Relaxed structures: Cu2ZnGeS3Te

In Cu2ZnGeS3Te, one Cu atom in 8 was replaced by Mg, Mn or Ag. All runs used one cell of 32 atoms, in which the atoms and the lattice relaxed.

Cu2ZnGeS3Te (Cm), relaxed in r2SCAN+rVV10:
{"group": "Cm", "cell": {"a": 7.752, "b": 7.619, "c": 6.666, "beta": 124.88}, "sites": [["Cu", "4b", 0.4987, 0.2809, 0.9993], ["Ge", "2a", 0.0312, 0, 0.5324], ["S", "2a", 0.1409, 0, 0.283], ["S", "4b", 0.1429, 0.2406, 0.7827], ["Te", "2a", 0.1303, 0.5, 0.2522], ["Zn", "2a", 0.0085, 0.5, 0.5434]]}

Mg substituting for Cu in Cu2ZnGeS3Te (Cm), 1 in 8, relaxed in r2SCAN:
32
Lattice="-7.8237 -0.0034 0.0147 3.8649 7.7669 -5.5224 3.8582 -7.7819 -5.548" pbc="T T T"
Zn 1.98 0.048 -8.477
Ge 5.67 0.046 -8.446
S -0.069 3.766 -7.177
S 3.844 0.007 -7.053
S -0.067 -3.905 -7.037
Te 3.831 -3.891 -6.922
Te -0.083 -0.006 -6.888
Te 3.843 3.877 -6.937
Cu 3.863 -6.059 -5.561
Cu 3.863 -1.725 -5.552
Cu 3.852 6.048 -5.583
Cu -0.043 -5.619 -5.514
Cu -0.046 -2.175 -5.536
Cu 3.858 1.731 -5.531
Cu -0.053 2.152 -5.514
Mg -0.056 5.537 -5.513
S 1.912 -5.889 -4.352
S 1.911 -1.905 -4.355
S -2.003 -5.804 -4.342
S -2.001 -1.991 -4.349
S 1.91 1.909 -4.322
S -2.005 1.992 -4.321
S -2.107 5.794 -4.209
S 1.998 5.877 -4.22
Zn 1.987 -3.894 -3.082
Ge -2.058 -3.897 -3.018
Zn -1.836 -0.014 -3.042
Ge 1.771 -0.012 -2.993
Ge -2.119 3.836 -2.893
Zn 2.057 3.833 -2.947
S -0.024 0.01 -1.547
Te -3.934 0.071 -1.47

Mg substituting for Cu in Cu2ZnGeS3Te (Cm), 1 in 8, relaxed in PBEsol:
32
Lattice="-7.7766 -0.0048 0.0162 3.8442 7.7274 -5.4658 3.8347 -7.7461 -5.4984" pbc="T T T"
Zn 1.97 0.045 -8.392
Ge 5.634 0.051 -8.361
S -0.08 3.721 -7.113
S 3.806 0.009 -6.957
S -0.086 -3.893 -6.939
Te 3.832 3.858 -6.856
Te 3.814 -3.869 -6.844
Te -0.075 -0.002 -6.798
Cu 3.845 -6.028 -5.51
Cu -0.042 -5.607 -5.467
Cu -0.042 -2.167 -5.485
Cu 3.846 -1.715 -5.496
Cu -3.935 1.718 -5.458
Cu -0.045 2.154 -5.45
Cu 3.833 6.02 -5.528
Mg -0.054 5.477 -5.441
S -1.988 -5.796 -4.325
S 1.904 -5.849 -4.34
S -1.983 -1.97 -4.331
S 1.904 -1.908 -4.34
S 1.907 1.918 -4.296
S -1.988 1.969 -4.297
S -2.112 5.779 -4.165
S 2.008 5.843 -4.18
Zn 1.97 -3.875 -3.069
Ge -2.044 -3.883 -3
Zn -1.823 -0.018 -3.015
Ge 1.755 -0.013 -2.967
Ge -2.117 3.813 -2.858
Zn 2.047 3.819 -2.919
S -0.038 0.015 -1.508
Te -3.903 0.06 -1.446

Mg substituting for Cu in Cu2ZnGeS3Te (Cm), 1 in 8, relaxed in r2SCAN+rVV10:
32
Lattice="-7.7908 -0.004 0.0142 3.8489 7.7326 -5.4964 3.8411 -7.7478 -5.5231" pbc="T T T"
Zn 1.97 0.047 -8.442
Ge 5.647 0.048 -8.404
S -0.074 3.747 -7.149
S -0.072 -3.89 -7.002
S 3.823 0.008 -7.021
Te 3.816 -3.872 -6.886
Te -0.08 -0.004 -6.851
Te 3.829 3.858 -6.901
Cu 3.835 6.025 -5.559
Cu 3.848 -6.037 -5.536
Cu -0.043 -5.596 -5.49
Cu -0.045 -2.17 -5.512
Cu 3.848 -1.711 -5.525
Cu 3.844 1.718 -5.503
Cu -0.051 2.152 -5.488
Mg -0.055 5.502 -5.481
S 1.905 -5.864 -4.336
S -1.996 -5.782 -4.327
S -1.993 -1.981 -4.333
S 1.903 -1.894 -4.338
S 1.902 1.902 -4.303
S -1.996 1.983 -4.303
S -2.102 5.77 -4.189
S 1.992 5.853 -4.199
Zn 1.975 -3.876 -3.073
Ge -2.049 -3.881 -3.006
Zn -1.829 -0.015 -3.034
Ge 1.765 -0.011 -2.977
Ge -2.111 3.818 -2.877
Zn 2.047 3.818 -2.935
S -0.028 0.012 -1.542
Te -3.913 0.065 -1.459

Mn substituting for Cu in Cu2ZnGeS3Te (Cm), 1 in 8, spin-polarized, relaxed in r2SCAN:
32
Lattice="-7.8192 -0.0052 0.0145 3.8643 7.7319 -5.5215 3.854 -7.744 -5.5455" pbc="T T T"
Zn 1.985 0.046 -8.482
Ge 5.67 0.045 -8.452
S -0.076 3.789 -7.159
S 3.846 0.01 -7.061
S -0.072 -3.892 -7.048
Te 3.826 -3.868 -6.925
Te -0.079 0.012 -6.892
Te 3.843 3.859 -6.934
Cu 3.861 -6.03 -5.556
Cu 3.853 6.021 -5.574
Cu -0.045 -5.606 -5.527
Cu -0.046 -2.161 -5.547
Cu 3.862 -1.708 -5.547
Cu 3.853 1.72 -5.526
Cu -0.061 2.182 -5.51
Mn -0.051 5.476 -5.485
S 1.91 -5.856 -4.353
S -1.998 -1.983 -4.351
S 1.907 -1.886 -4.355
S -2.002 -5.772 -4.348
S 1.905 1.891 -4.321
S -2.012 1.984 -4.309
S 1.976 5.851 -4.25
S -2.085 5.761 -4.231
Zn 1.985 -3.868 -3.076
Ge -2.061 -3.876 -3.007
Zn -1.84 -0.02 -3.027
Ge 1.784 -0.014 -2.975
Zn 2.045 3.822 -2.961
Ge -2.114 3.824 -2.895
S -0.02 0.01 -1.548
Te -3.924 0.011 -1.429

Mn substituting for Cu in Cu2ZnGeS3Te (Cm), 1 in 8, spin-polarized, relaxed in PBEsol:
32
Lattice="-7.7559 -0.012 0.0118 3.838 7.6489 -5.4749 3.8143 -7.6464 -5.488" pbc="T T T"
Zn 1.975 0.03 -8.424
Ge 5.633 0.034 -8.383
S -0.107 -3.839 -6.96
S 3.808 0.013 -6.992
S -0.094 3.787 -7.047
Te 3.807 3.815 -6.858
Te 3.782 -3.815 -6.847
Te -0.065 0.036 -6.817
Cu -3.927 -5.975 -5.484
Cu -0.046 -5.532 -5.469
Cu -0.044 -2.125 -5.49
Cu -3.922 -1.681 -5.473
Cu -3.931 1.677 -5.456
Cu 3.832 5.963 -5.516
Cu -0.058 2.195 -5.443
Mn -0.045 5.423 -5.429
S 1.894 -5.778 -4.328
S -1.989 -5.719 -4.329
S -1.982 -1.951 -4.329
S 1.892 -1.86 -4.327
S -2 1.95 -4.286
S 1.891 1.87 -4.299
S -2.04 5.693 -4.251
S 1.943 5.769 -4.272
Ge -2.071 -3.835 -2.967
Zn 1.969 -3.819 -3.03
Zn -1.83 -0.02 -2.996
Ge 1.787 -0.009 -2.933
Ge -2.111 3.792 -2.876
Zn 2.016 3.796 -2.947
S -0.021 0.008 -1.524
Te -3.881 -0.018 -1.375

Mn substituting for Cu in Cu2ZnGeS3Te (Cm), 1 in 8, spin-polarized, relaxed in r2SCAN+rVV10:
32
Lattice="-7.7845 -0.0062 0.014 3.8479 7.6892 -5.4976 3.8357 -7.7017 -5.5235" pbc="T T T"
Zn 1.975 0.043 -8.449
Ge 5.647 0.044 -8.416
S -0.082 3.769 -7.134
S -0.079 -3.872 -7.019
S 3.826 0.011 -7.033
Te 3.808 -3.845 -6.893
Te -0.077 0.016 -6.858
Te 3.829 3.838 -6.901
Cu 3.846 -6.003 -5.533
Cu -0.044 -5.577 -5.506
Cu -0.045 -2.153 -5.525
Cu -3.937 -1.698 -5.506
Cu 3.838 1.705 -5.5
Cu -0.06 2.184 -5.484
Mn -0.051 5.43 -5.455
Cu 3.838 5.994 -5.548
S 1.902 -5.824 -4.341
S -1.993 -5.745 -4.335
S -1.988 -1.973 -4.336
S 1.899 -1.874 -4.342
S 1.897 1.883 -4.305
S -2.003 1.973 -4.291
S -2.078 5.729 -4.212
S 1.969 5.817 -4.235
Zn 1.972 -3.846 -3.07
Ge -2.053 -3.858 -2.995
Zn -1.835 -0.022 -3.017
Ge 1.779 -0.014 -2.961
Zn 2.033 3.804 -2.952
Ge -2.107 3.803 -2.879
S -0.022 0.011 -1.544
Te -3.904 0.001 -1.416

Ag substituting for Cu in Cu2ZnGeS3Te (Cm), 1 in 8, relaxed in r2SCAN:
32
Lattice="-7.8223 -0.0092 -0.0003 3.8593 7.6511 -5.5336 3.8412 -7.6688 -5.5711" pbc="T T T"
S 5.882 -1.827 -9.765
Zn 1.954 0.015 -8.496
Ge 5.687 0.025 -8.458
S -0.078 3.65 -7.318
S -0.072 -3.879 -7.064
S 3.857 0.019 -7.105
Te 3.781 -3.829 -6.957
Te 3.795 3.851 -6.984
Te -0.111 0.016 -6.888
Cu -3.968 -5.997 -5.572
Cu -0.057 -5.613 -5.576
Cu -0.056 -2.158 -5.567
Cu -3.964 -1.69 -5.562
Cu -3.966 1.716 -5.55
Cu 3.855 6.011 -5.581
Cu -0.05 2.179 -5.509
Ag -0.036 5.301 -5.465
S 1.884 -5.856 -4.384
S -2.004 -5.722 -4.384
S -2.013 -2.002 -4.377
S 1.891 -1.817 -4.377
S 1.907 1.887 -4.33
S -2.02 2.024 -4.337
S -2.155 5.69 -4.198
Zn 1.969 -3.837 -3.113
Zn -1.878 0.002 -3.053
Ge -2.09 -3.866 -3.04
Ge 1.811 0.017 -2.987
Zn -5.771 3.816 -2.933
Ge -2.137 3.823 -2.9
S -0.002 0.023 -1.612
Te -3.955 -0.027 -1.479

Ag substituting for Cu in Cu2ZnGeS3Te (Cm), 1 in 8, relaxed in PBEsol:
32
Lattice="-7.7745 -0.0085 0.0001 3.8355 7.6147 -5.4779 3.8186 -7.6258 -5.5053" pbc="T T T"
Zn 1.943 0.022 -8.409
Ge 5.646 0.03 -8.368
S -0.095 3.633 -7.21
S -0.088 -3.857 -6.964
S 3.815 0.021 -7.004
Te 3.768 -3.804 -6.865
Te 3.784 3.835 -6.891
Te -0.103 0.018 -6.799
Cu -3.941 -5.961 -5.503
Cu -0.057 -5.58 -5.509
Cu -0.052 -2.148 -5.501
Cu -3.936 -1.674 -5.494
Cu -3.939 1.705 -5.487
Cu 3.836 5.985 -5.519
Cu -0.046 2.175 -5.443
Ag -0.037 5.286 -5.41
S 1.876 -5.808 -4.356
S -1.992 -5.7 -4.35
S -1.996 -1.973 -4.346
S 1.883 -1.821 -4.349
S 1.899 1.892 -4.306
S -2.004 2 -4.314
S -2.133 5.677 -4.181
S 2.025 5.797 -4.179
Zn 1.957 -3.815 -3.08
Ge -2.079 -3.84 -2.997
Zn -1.862 0.006 -3.024
Ge 1.796 0.019 -2.952
Zn -5.735 3.798 -2.912
Ge -2.127 3.803 -2.872
S -0.018 0.026 -1.568
Te -3.92 -0.031 -1.446

Ag substituting for Cu in Cu2ZnGeS3Te (Cm), 1 in 8, relaxed in r2SCAN+rVV10:
32
Lattice="-7.7873 -0.01 0 3.8432 7.6094 -5.5097 3.8234 -7.6265 -5.5477" pbc="T T T"
S 5.86 -1.814 -9.726
Zn 1.945 0.018 -8.462
Ge 5.663 0.032 -8.419
S -0.086 3.625 -7.294
S 3.836 0.023 -7.075
S -0.077 -3.865 -7.032
Te 3.765 -3.804 -6.924
Te -0.107 0.016 -6.853
Te 3.78 3.835 -6.95
Cu -0.056 -5.593 -5.556
Cu 3.842 5.991 -5.558
Cu -3.949 -5.968 -5.546
Cu -0.054 -2.154 -5.543
Cu -3.943 -1.672 -5.534
Cu -3.946 1.703 -5.524
Cu -0.048 2.179 -5.484
Ag -0.029 5.236 -5.425
S 1.876 -5.819 -4.371
S -1.994 -5.693 -4.371
S -2.002 -1.988 -4.363
S 1.882 -1.804 -4.364
S 1.901 1.882 -4.314
S -2.011 2.011 -4.321
S -2.143 5.663 -4.183
Zn 1.952 -3.811 -3.109
Ge -2.08 -3.844 -3.027
Zn -1.874 0.002 -3.043
Ge 1.804 0.02 -2.971
Zn -5.746 3.797 -2.922
Ge -2.13 3.802 -2.885
S -0.008 0.029 -1.608
Te -3.936 -0.049 -1.463

Ag substituting for Cu in Cu2ZnGeS3Te (Cm), 1 in 8, relaxed in HSE06:
32
Lattice="-7.8679 -0.0083 -0.0044 3.878 7.6809 -5.5831 3.8616 -7.6933 -5.6123" pbc="T T T"
S 5.891 -1.824 -9.834
Zn 1.962 0.011 -8.566
Ge 5.722 0.016 -8.531
S -0.058 3.695 -7.376
S -0.057 -3.884 -7.161
S 3.897 0.012 -7.2
Te 3.798 3.855 -7.063
Te 3.781 -3.847 -7.027
Te -0.131 0.02 -6.968
Cu -3.995 -6.017 -5.621
Cu -0.06 -5.611 -5.607
Cu -0.062 -2.156 -5.616
Cu -3.993 -1.703 -5.614
Cu 3.871 1.728 -5.6
Cu -0.058 2.177 -5.56
Cu 3.868 6.013 -5.634
Ag -0.052 5.409 -5.548
S 1.896 -5.897 -4.382
S -2.022 -5.719 -4.389
S -2.03 -2.031 -4.388
S 1.898 -1.808 -4.384
S -2.039 2.05 -4.35
S 1.908 1.869 -4.345
S -2.16 5.687 -4.226
Ge -2.101 -3.877 -3.056
Zn 1.995 -3.851 -3.115
Zn -1.883 -0.001 -3.078
Ge 1.824 0.015 -3.015
Zn -5.812 3.827 -2.96
Ge -2.142 3.835 -2.93
S 0.019 0.014 -1.658
Te -3.991 0.01 -1.518
